Computed properties of Nb2As3 (C2/m)

Nb2As3 was built from W2As3 (C2/m) by replacing W by Nb.

Method
The geometry is from PBEsol (VASP, 450 eV cutoff) under symmetry constraints. Values from the machine-learned potential SevenNet-l3i5 and rSCAN (VASP) follow a separate relaxation.

Computing times, on virtual CPUs of a shared Intel Xeon server
Method | k-points | One run
PBEsol (VASP) | 10×10×10 | 3.7 min on 6 CPUs
rSCAN (VASP) | 10×10×10 | 3.3 min on 16 CPUs
SevenNet-l3i5 | n/a | under 1 s on 1 CPU
One run is the wall time to compute the 10-atom cell from scratch, at fixed geometry with those k-points, plus any analysis of its bands, orbitals and charges, which differs between methods.

The density of states is a broadened average over interpolated bands, and can be 20% or more from the value at the Fermi level itself. A review of the runs doubts the density of states, as the average over energy may be far from the value at the Fermi level itself, and can even change the other way.

Structure
The crystal is monoclinic, C2/m (No. 12), with a = 13.690 Å, b = 3.296 Å, c = 9.967 Å, β = 124.3°. Its sites are As 4i (0.1006, 0, 0.628), 4i (0.5875, 0, 0.308), 4i (0.1316, 0, 0.050); Nb 4i (0.3541, 0, 0.139), 4i (0.2535, 0, 0.373).

Properties
Formation energy (eV/atom): PBEsol gives −0.477, SevenNet-l3i5 gives −0.515
Volume per atom (Å³): PBEsol gives 18.57, SevenNet-l3i5 gives 19.22, rSCAN gives 19.49
Bulk modulus (GPa): SevenNet-l3i5 gives 93
Density of states at E_F (states/eV per atom): PBEsol gives 0.43, rSCAN gives 0.47

It has no band gap in PBEsol, and the states at the Fermi level are mainly Nb d and As p.

Stability
At 0 K, SevenNet-l3i5 finds no imaginary vibration in a supercell of 80 atoms.